K2BiF6 (P-3m1)

This crystal was derived from Cs2BiF6 (P-3m1) by replacing Cs by K.

Method
The geometry is from r2SCAN (our DFT code, 500 eV cutoff) under symmetry constraints. Values from the hybrid HSE06 (our DFT code), PBEsol (our DFT code) and the machine-learned potential SevenNet-0 follow a separate relaxation.

Computing times, on virtual CPUs of a shared AMD EPYC server
Method | k-points | One run
r2SCAN (our DFT code) | 6×6×7 | 32 s on 1 CPU
PBEsol (our DFT code) | 6×6×7 | 23 s on 1 CPU
HSE06 (our DFT code) | 6×6×7 | 39 s on 4 CPUs
SevenNet-0 | n/a | under 1 s on 1 CPU
One run is the wall time to compute the 9-atom cell from scratch, at fixed geometry with those k-points, plus any analysis of its bands, orbitals and charges, which differs between methods.

A machine-learned potential finds that this structure, once disturbed, distorts and gains at least 13 meV per atom. HSE06 tends to make a metal's bands too wide and its moments too large, so a GGA is often nearer to measurement. The density of states is a broadened average over interpolated bands, and can be 20% or more from the value at the Fermi level itself. A review of the runs doubts the density of states, as the average over energy may be far from the value at the Fermi level itself, and can even change the other way.

Structure
The crystal is trigonal (P-3m1). Its primitive cell in extended XYZ format, in Å:
9
Lattice="6.1103 0 0 -3.0552 5.2917 0 0 0 4.5521" pbc="T T T"
F -1.471 4.377 3.454
F 4.527 0.914 1.098
F 0 1.829 3.454
F 3.055 3.463 1.098
F 1.471 4.377 3.454
F 1.584 0.914 1.098
K 0 3.528 1.299
K 3.055 1.764 3.253
Bi 0 0 0

Properties
Property | r2SCAN | HSE06 | PBEsol | SevenNet-0
Formation energy (eV/atom) | −2.606 | −2.429 | −2.429 | −2.454
Volume per atom (Å³) | 16.35 | 17.23 | 16.60 | 17.76
Bulk modulus (GPa) | n/a | 23 | 25 | 20
Density of states within 0.4 eV of E_F (states/eV per atom) | 0.28 | 0.27 | 0.28 | n/a
Shear modulus (GPa) | n/a | 9 | 11 | 9
Debye temperature from elasticity (K) | n/a | 189 | 205 | 191

It has no band gap in r2SCAN, and the states at the Fermi level are mainly F p and Bi s. It has none in HSE06 either. The hybrid N12-SX in the program VASP has no result, as it failed a test of convergence.

Stability
At 0 K, r2SCAN finds it unstable, with imaginary vibration at the zone centre (down to 58i cm⁻¹).